Crystal record: HfScNb2 (Cmm2)

This crystal was modelled from HfZrNb2 (Cmm2) by replacing Zr by Sc.

How was it computed?
Our DFT code relaxed the cell in r2SCAN, with our DFT code's soft PAW datasets, plane waves to 500 eV, Gaussian smearing of 0.1 eV. A copy was also relaxed with the hybrid HSE06 (our DFT code) and PBEsol (our DFT code).

Computing times, on virtual CPUs of a shared AMD EPYC server
Method | k-points | One run
r2SCAN (our DFT code) | 14×14×4 | 1.8 min on 1 CPU
r2SCAN (VASP) | 14×14×4 | not given
PBEsol (our DFT code) | 14×14×4 | 56 s on 1 CPU
HSE06 (our DFT code) | 13×13×4 | 81 s on 6 CPUs
RPA@r2SCAN (VASP) | n/a | not given
One run is the wall time to compute the 4-atom cell from scratch, at fixed geometry with those k-points, plus any analysis of its bands, orbitals and charges, which differs between methods. The RPA's time for a cell covers about twenty starts of its program, on the primitive cell and several k-meshes, which count as one run.

A machine-learned potential finds that this structure, once disturbed, distorts and gains at least 17 meV per atom. HSE06 tends to make a metal's bands too wide and its moments too large, so a GGA is often nearer to measurement. The density of states is a broadened average over interpolated bands, and can be 20% or more from the value at the Fermi level itself. The k-mesh alone can make changes of about 3% in the density of states, so its trend here is hardly resolved.

Where are the atoms?
The crystal is orthorhombic, Cmm2 (No. 35), with a = 3.402 Å, b = 5.010 Å, c = 9.611 Å. Its sites are Sc 2b (0, 1/2, 0.716); Nb 2a (0, 0, 0.459), 2b (0, 1/2, 0.245); Hf 2a (0, 0, 0).

What is known of its stability?
At 0 K, PBEsol finds it unstable, with imaginary vibration at the zone centre (down to 75i cm⁻¹). In r2SCAN it is unstable against its elements. The RPA's numerical error is about 5 meV per atom in a crystal with a clear gap and 15 in one without, or at times three times that, so it doesn't resolve smaller differences. In RPA@r2SCAN (VASP), at the r2SCAN geometry, this crystal's formation energy from the elements is 0.139 eV/atom.

What does the calculation predict?
Method | Formation energy (eV/atom) | Volume per atom (Å³) | Density of states within 0.4 eV of E_F (states/eV per atom)
r2SCAN | 0.123 | 20.48 | 1.41
HSE06 | 0.145 | 20.65 | 1.07
PBEsol | 0.116 | 19.69 | 1.48

It has no band gap in r2SCAN, and the states at the Fermi level are mainly Nb d, Hf d and Sc d. It has none in HSE06 either.